Relaxed structures: LaFeSi2

Films of LaFeSi2 with (100) faces were cut to different thicknesses. Each has the bulk's composition, and bare surfaces. The in-plane lattice was held at the bulk's, and all atoms relaxed.

The (100) surface of LaFeSi2 (Cmcm), 4.1 Å film, relaxed in r2SCAN:
16
Lattice="4.0393 0 0 0 17.1646 0 0 0 15.0589" pbc="T T F"
Si 1.01 2.96 6.366
La 1.01 6.28 6.434
La 3.03 10.885 6.434
Si 3.03 14.204 6.366
Si 1.01 0.61 6.714
Si 3.03 16.555 6.714
Fe 3.03 3.879 7.025
Fe 1.01 13.286 7.025
Fe 1.01 4.703 8.034
Fe 3.03 12.461 8.034
Si 3.03 7.973 8.345
Si 1.01 9.192 8.345
La 3.03 2.303 8.625
La 1.01 14.862 8.625
Si 3.03 5.622 8.693
Si 1.01 11.543 8.693

The (100) surface of LaFeSi2 (Cmcm), 4.1 Å film, relaxed in PBEsol:
16
Lattice="4.016 0 0 0 16.9409 0 0 0 15.0589" pbc="T T F"
Si 1.004 2.974 6.304
Si 3.012 13.967 6.304
La 1.004 6.231 6.521
La 3.012 10.71 6.521
Si 1.004 0.611 6.635
Si 3.012 16.329 6.635
Fe 3.012 3.874 6.976
Fe 1.004 13.067 6.976
Fe 1.004 4.596 8.083
Fe 3.012 12.345 8.083
Si 3.012 7.859 8.424
Si 1.004 9.082 8.424
La 3.012 2.239 8.538
La 1.004 14.701 8.538
Si 3.012 5.496 8.755
Si 1.004 11.445 8.755

The (100) surface of LaFeSi2 (Cmcm), 6.2 Å film, spin-polarized, relaxed in r2SCAN:
24
Lattice="4.0393 0 0 0 17.1646 0 0 0 17.1179" pbc="T T F"
Si 1.01 0.618 6.132
Si 3.03 16.546 6.132
Si 1.01 2.997 6.428
Si 3.03 14.167 6.428
La 1.01 6.679 6.505
La 3.03 10.485 6.505
Fe 3.03 4.051 6.969
Fe 1.01 13.114 6.969
La 3.03 1.582 8.559
Fe 1.01 4.223 8.559
Si 3.03 5.661 8.559
Si 3.03 7.995 8.559
Si 1.01 9.17 8.559
Si 1.01 11.504 8.559
Fe 3.03 12.941 8.559
La 1.01 15.582 8.559
Fe 3.03 4.051 10.149
Fe 1.01 13.114 10.149
La 1.01 6.679 10.613
La 3.03 10.485 10.613
Si 1.01 2.997 10.69
Si 3.03 14.167 10.69
Si 1.01 0.618 10.986
Si 3.03 16.546 10.986

The (100) surface of LaFeSi2 (Cmcm), 6.2 Å film, spin-polarized, relaxed in PBEsol:
24
Lattice="4.016 0 0 0 16.9409 0 0 0 17.1179" pbc="T T F"
Si 1.004 0.627 6.198
Si 3.012 16.314 6.198
Si 1.004 3.032 6.461
La 1.004 6.328 6.497
La 3.012 10.613 6.497
Si 3.012 13.909 6.461
Fe 3.012 3.985 7.077
Fe 1.004 12.956 7.077
La 3.012 1.599 8.559
Fe 1.004 4.235 8.559
Si 3.012 5.599 8.559
Si 3.012 7.905 8.559
Si 1.004 9.036 8.559
Si 1.004 11.342 8.559
Fe 3.012 12.706 8.559
La 1.004 15.342 8.559
Fe 3.012 3.985 10.041
Fe 1.004 12.956 10.041
La 1.004 6.328 10.621
La 3.012 10.613 10.621
Si 1.004 3.032 10.656
Si 3.012 13.909 10.656
Si 1.004 0.627 10.92
Si 3.012 16.314 10.92

The (100) surface of LaFeSi2 (Cmcm), 8.2 Å film, spin-polarized, relaxed in r2SCAN:
32
Lattice="4.0393 0 0 0 17.1646 0 0 0 19.1768" pbc="T T F"
Si 1.01 0.628 6.118
Si 3.03 16.536 6.118
Si 1.01 3.001 6.448
La 1.01 6.479 6.415
La 3.03 10.686 6.415
Si 3.03 14.164 6.448
Fe 3.03 4.039 7.03
Fe 1.01 13.126 7.03
Si 3.03 7.983 8.285
Si 1.01 9.181 8.285
La 3.03 1.596 8.568
Fe 1.01 4.281 8.588
Si 3.03 5.648 8.637
Si 1.01 11.516 8.637
Fe 3.03 12.884 8.588
La 1.01 15.568 8.568
Si 1.01 2.934 10.54
Si 3.03 14.231 10.54
Fe 3.03 4.301 10.589
La 1.01 6.986 10.608
La 3.03 10.178 10.608
Fe 1.01 12.863 10.589
Si 1.01 0.599 10.891
Si 3.03 16.565 10.891
Fe 1.01 4.544 12.146
Fe 3.03 12.621 12.146
Si 3.03 5.581 12.728
Si 1.01 11.583 12.728
La 3.03 2.104 12.762
La 1.01 15.061 12.762
Si 3.03 7.954 13.059
Si 1.01 9.21 13.059

The (100) surface of LaFeSi2 (Cmcm), 8.2 Å film, spin-polarized, relaxed in PBEsol:
32
Lattice="4.016 0 0 0 16.9409 0 0 0 19.1768" pbc="T T F"
Si 1.004 0.622 6.249
Si 3.012 16.319 6.249
La 1.004 6.125 6.424
La 3.012 10.816 6.424
Si 1.004 3.032 6.487
Si 3.012 13.909 6.487
Fe 3.012 4.052 6.938
Fe 1.004 12.889 6.938
Si 3.012 7.835 8.275
Si 1.004 9.106 8.275
Fe 1.004 4.247 8.535
Fe 3.012 12.694 8.535
La 3.012 1.696 8.565
La 1.004 15.244 8.565
Si 3.012 5.4 8.712
Si 1.004 11.541 8.712
Si 1.004 3.071 10.465
Si 3.012 13.87 10.465
Fe 3.012 4.223 10.642
La 1.004 6.774 10.612
La 3.012 10.167 10.612
Fe 1.004 12.717 10.642
Si 1.004 0.636 10.902
Si 3.012 16.305 10.902
Fe 1.004 4.419 12.239
Fe 3.012 12.522 12.239
Si 3.012 5.438 12.69
Si 1.004 11.503 12.69
La 3.012 2.346 12.753
La 1.004 14.595 12.753
Si 3.012 7.849 12.928
Si 1.004 9.092 12.928

The (100) surface of LaFeSi2 (Cmcm), 10.3 Å film, spin-polarized, relaxed in r2SCAN:
40
Lattice="4.0393 0 0 0 17.1646 0 0 0 21.2357" pbc="T T F"
Si 1.01 0.629 6.071
Si 3.03 16.536 6.071
Si 1.01 3.024 6.371
La 1.01 6.543 6.414
La 3.03 10.622 6.414
Si 3.03 14.14 6.371
Fe 3.03 4.086 6.92
Fe 1.01 13.079 6.92
Si 3.03 7.973 8.32
Si 1.01 9.192 8.32
La 3.03 1.67 8.471
Fe 1.01 4.274 8.535
Fe 3.03 12.891 8.535
La 1.01 15.495 8.471
Si 3.03 5.614 8.631
Si 1.01 11.551 8.631
Si 1.01 0.619 10.618
Si 1.01 3.026 10.618
Fe 3.03 4.283 10.618
La 1.01 6.931 10.618
La 3.03 10.234 10.618
Fe 1.01 12.882 10.618
Si 3.03 14.139 10.618
Si 3.03 16.546 10.618
Si 3.03 5.614 12.604
Si 1.01 11.551 12.604
Fe 1.01 4.274 12.7
Fe 3.03 12.891 12.7
La 3.03 1.67 12.765
La 1.01 15.495 12.765
Si 3.03 7.973 12.916
Si 1.01 9.192 12.916
Fe 3.03 4.086 14.316
Fe 1.01 13.079 14.316
La 1.01 6.543 14.821
La 3.03 10.622 14.821
Si 1.01 3.024 14.865
Si 3.03 14.14 14.865
Si 1.01 0.629 15.165
Si 3.03 16.536 15.165

The (100) surface of LaFeSi2 (Cmcm), 10.3 Å film, spin-polarized, relaxed in PBEsol:
40
Lattice="4.016 0 0 0 16.9409 0 0 0 21.2357" pbc="T T F"
Si 1.004 0.626 6.237
Si 3.012 16.315 6.237
Si 1.004 3.074 6.449
Si 3.012 13.867 6.449
La 1.004 6.156 6.452
La 3.012 10.784 6.452
Fe 3.012 4.073 6.931
Fe 1.004 12.868 6.931
Si 3.012 7.826 8.279
Si 1.004 9.115 8.279
La 3.012 1.77 8.504
La 1.004 15.17 8.504
Fe 1.004 4.251 8.561
Fe 3.012 12.69 8.561
Si 3.012 5.391 8.725
Si 1.004 11.55 8.725
Si 1.004 0.629 10.618
Si 1.004 3.159 10.618
Fe 3.012 4.229 10.618
La 1.004 6.781 10.618
La 3.012 10.16 10.618
Fe 1.004 12.711 10.618
Si 3.012 13.782 10.618
Si 3.012 16.312 10.618
Si 3.012 5.391 12.51
Si 1.004 11.55 12.51
La 3.012 1.77 12.731
Fe 1.004 4.251 12.675
Fe 3.012 12.69 12.675
La 1.004 15.17 12.731
Si 3.012 7.826 12.956
Si 1.004 9.115 12.956
Fe 3.012 4.073 14.305
Fe 1.004 12.868 14.305
Si 1.004 3.074 14.787
La 1.004 6.156 14.784
La 3.012 10.784 14.784
Si 3.012 13.867 14.787
Si 1.004 0.626 14.999
Si 3.012 16.315 14.999
